Pt4CuAl5 (P4/mmm)

Pt4CuAl5 was built from Rh4CuAl5 (P4/mmm) by replacing Rh by Pt.

We optimised the atoms and lattice with plane-wave r2SCAN in VASP, keeping the symmetry. We then ran the hybrid HSE06 (VASP) on the result. For comparison we relaxed it with the machine-learned potential MACE-MPA-0.

Computing times, on virtual CPUs of a shared Intel Xeon server
Method | k-points | One run
r2SCAN (VASP) | 11×11×2 | not given
rSCAN (GPAW) | 11×11×2 | 4.3 min on 4 CPUs
MGGAC (VASP) | 11×11×2 | not given
HSE06 (VASP) | 10×10×2 | not given
MACE-MPA-0 | n/a | under 1 s on 1 CPU
One run is the wall time to compute the 10-atom cell from scratch, at fixed geometry with those k-points, plus any analysis of its bands, orbitals and charges, which differs between methods. HSE06 (VASP) takes its exact exchange from every second k-point along each axis.

Optical values are for the mean permittivity over polarisations, from direct transitions, broadened by 0.1 eV or more, and lack excitons, local fields and phonons. They have a k-mesh of their own (18×18×4), which can leave them a few per cent off. Free electrons have Gaussian fillings of 0.2 eV here, and an assumed damping of 0.1 eV. In tests on known metals, the reflectance of orange or red light was typically 5 points off, but up to 30 in coloured ones such as copper and gold. In tests on known crystals, the index and extinction at 193 nm were typically 0.1 off, and at times 0.6. HSE06 tends to make a metal's bands too wide and its moments too large, so a GGA is often nearer to measurement. The density of states is a broadened average over interpolated bands, and can be 20% or more from the value at the Fermi level itself.

Property | Method and value
Formation energy (eV/atom) | r2SCAN gives −0.857, MACE-MPA-0 gives −0.798
Volume per atom (Å³) | r2SCAN gives 14.15, MACE-MPA-0 gives 14.42
Reflectance at 589 nm (%) | r2SCAN gives 61.1
Refractive index at 589 nm | r2SCAN gives 2.07
Extinction coefficient at 193 nm | r2SCAN gives 1.72
Density of states at E_F (states/eV per atom) | r2SCAN gives 0.27, HSE06 gives 0.19

It has no band gap in r2SCAN. It has none in HSE06 either.

At 0 K, MACE-MPA-0 finds it unstable against strain.

data_Pt4CuAl5
_symmetry_space_group_name_H-M 'P4/mmm'
_symmetry_Int_Tables_number 123
_cell_length_a 3.152
_cell_length_b 3.152
_cell_length_c 14.247
_cell_angle_alpha 90
_cell_angle_beta 90
_cell_angle_gamma 90
loop_
_atom_site_label
_atom_site_fract_x
_atom_site_fract_y
_atom_site_fract_z
Al1 0.5 0.5 0.5
Al2 0.5 0.5 0.0963
Al3 0.5 0.5 0.2977
Cu1 0 0 0
Pt1 0 0 0.1961
Pt2 0 0 0.3997